Crystal record: Hf3Nb3C2N4 (Cm)

Hf3Nb3C2N4 was modelled from Hf3Nb3C2N4 (C2/m; itself made from HfN by substitution) by rearranging the C and N atoms into a pattern of space group Cm.

VASP relaxed the cell in r2SCAN, with PBE PAW potentials (C, N, Nb_sv, Hf_pv), a 520 eV cutoff, Gaussian smearing of 0.1 eV. A copy was also relaxed with the machine-learned potential PET-OMat-S.

Computing times, on virtual CPUs of a shared Intel Xeon server
Method | k-points | One run
r2SCAN (VASP) | 11×7×11 | not given
r2SCAN (GPAW) | 11×7×11 | 75 min on 8 CPUs
revTPSS (VASP) | 11×7×11 | not given
PET-OMat-S | n/a | under 1 s on 1 CPU
One run is the wall time to compute the 12-atom cell from scratch, at fixed geometry with those k-points, plus any analysis of its bands, orbitals and charges, which differs between methods.

The formation energy's elemental references include diamond-cubic C. The density of states is a broadened average over interpolated bands, and can be 20% or more from the value at the Fermi level itself. The k-mesh alone can make changes of about 3% in the density of states, so its trend here is hardly resolved.

data_Hf3Nb3C2N4
_symmetry_space_group_name_H-M 'Cm'
_symmetry_Int_Tables_number 8
_cell_length_a 16.49
_cell_length_b 3.178
_cell_length_c 5.518
_cell_angle_alpha 90
_cell_angle_beta 109.41
_cell_angle_gamma 90
loop_
_atom_site_label
_atom_site_fract_x
_atom_site_fract_y
_atom_site_fract_z
C1 0.0838 0 0.2458
N1 0.9146 0 0.7421
C2 0.4165 0 0.2462
N2 0.7514 0 0.2556
N3 0.585 0 0.7473
N4 0.2502 0 0.7418
Nb1 0.1674 0 0.0054
Nb2 0.5013 0 0.0064
Nb3 0.8351 0 0.0058
Hf1 0.6658 0 0.4925
Hf2 0.9999 0 0.4911
Hf3 0.3337 0 0.492

At 0 K, PET-OMat-S finds it unstable, with imaginary vibration in a supercell of 24 atoms (down to 152i cm⁻¹).

Formation energy (eV/atom): r2SCAN gives −1.424, PET-OMat-S gives −1.231
Volume per atom (Å³): r2SCAN gives 11.36, PET-OMat-S gives 11.56
Bulk modulus (GPa): PET-OMat-S gives 261
Density of states within 0.4 eV of E_F (states/eV per atom): r2SCAN gives 0.32

It has no band gap in r2SCAN, and the states at the Fermi level are mainly Nb d.